Relaxed structures: Cd2AsBr

Biaxial strain was applied to Cd2AsBr in the (0001) plane. Positive strain is tensile. Indices refer to the conventional cell of the ordered crystal (P3m1). The atoms and the rest of the lattice relaxed, so that the only stress is the imposed one.

Cd2AsBr (P3m1), -0.5% biaxial strain in the (0001) plane, relaxed in PBEsol (VASP):
{"group": "P3m1", "cell": {"a": 4.421, "c": 7.163}, "sites": [["As", "1a", 0, 0, 0.9032], ["Br", "1c", "2/3", "1/3", 0.3686], ["Cd", "1a", 0, 0, 0.5491], ["Cd", "1c", "2/3", "1/3", 0.9308]]}

Cd2AsBr (P3m1), +0.5% biaxial strain in the (0001) plane, relaxed in PBEsol (VASP):
{"group": "P3m1", "cell": {"a": 4.465, "c": 7.102}, "sites": [["As", "1a", 0, 0, 0.9052], ["Br", "1c", "2/3", "1/3", 0.3697], ["Cd", "1a", 0, 0, 0.5477], ["Cd", "1c", "2/3", "1/3", 0.9291]]}

Cd2AsBr (P3m1), +1% biaxial strain in the (0001) plane, relaxed in PBEsol (VASP):
{"group": "P3m1", "cell": {"a": 4.487, "c": 7.072}, "sites": [["As", "1a", 0, 0, 0.9061], ["Br", "1c", "2/3", "1/3", 0.3702], ["Cd", "1a", 0, 0, 0.5469], ["Cd", "1c", "2/3", "1/3", 0.9285]]}

Cd2AsBr (P3m1), +1% biaxial strain in the (0001) plane, other dimensions held, relaxed in PBEsol (VASP):
{"group": "P3m1", "cell": {"a": 4.487, "c": 7.133}, "sites": [["As", "1a", 0, 0, 0.9043], ["Br", "1c", "2/3", "1/3", 0.371], ["Cd", "1a", 0, 0, 0.5479], ["Cd", "1c", "2/3", "1/3", 0.9285]]}
